KSi3P3 (Pnma)

KSi3P3 was derived from KSn3P3 (Pnma; itself made from KSn3As3 by substitution) by replacing Sn by Si.

How was it computed?
VASP relaxed the cell in PBE, with PBE PAW potentials (Si, P, K_sv), a 450 eV cutoff, Gaussian smearing of 0.02 eV. That geometry also served for the hybrid PBE0@PBE (GPAW) and r2SCAN (VASP). A copy was also relaxed with the machine-learned potential PET-OMAD-S.

Computing times, on virtual CPUs of a shared server
Method | k-points | One run
PBE (VASP) | 2×5×1 | not given
r2SCAN (VASP) | 2×5×1 | not given
PBE0@PBE (GPAW) | 1×3×1 | 76 s on 6 CPUs
PET-OMAD-S | n/a | under 1 s on 1 CPU
One run is the wall time to compute the 28-atom cell from scratch, at fixed geometry with those k-points, plus any analysis of its bands, orbitals and charges, which differs between methods.

The formation energy's elemental references include orthorhombic P.

Where are the atoms?
data_KSi3P3
_symmetry_space_group_name_H-M 'Pnma'
_symmetry_Int_Tables_number 62
_cell_length_a 9.778
_cell_length_b 3.578
_cell_length_c 19.197
_cell_angle_alpha 90
_cell_angle_beta 90
_cell_angle_gamma 90
loop_
_atom_site_label
_atom_site_fract_x
_atom_site_fract_y
_atom_site_fract_z
P1 0.4857 0.25 0.1497
P2 0.197 0.25 0.9101
P3 0.2161 0.75 0.2262
K1 0.2178 0.75 0.0571
Si1 0.1275 0.75 0.3344
Si2 0.357 0.25 0.2504
Si3 0.4363 0.25 0.3708

What does the calculation predict?
Property | Method and value
Band gap (eV) | PBE gives 1.03, PBE0@PBE gives 2.32, r2SCAN gives 1.24
Formation energy (eV/atom) | PBE gives −0.273, PET-OMAD-S gives −0.271
Volume per atom (Å³) | PBE gives 23.99, PET-OMAD-S gives 22.47
Bulk modulus (GPa) | PET-OMAD-S gives 25
Harmonic-mean electron mass (m_e) | PBE gives 0.355

In PBE the gap is direct; the valence edge is mainly Si p and P p.

What is known of its stability?
At 0 K, PET-OMAD-S finds no imaginary vibration in a supercell of 56 atoms.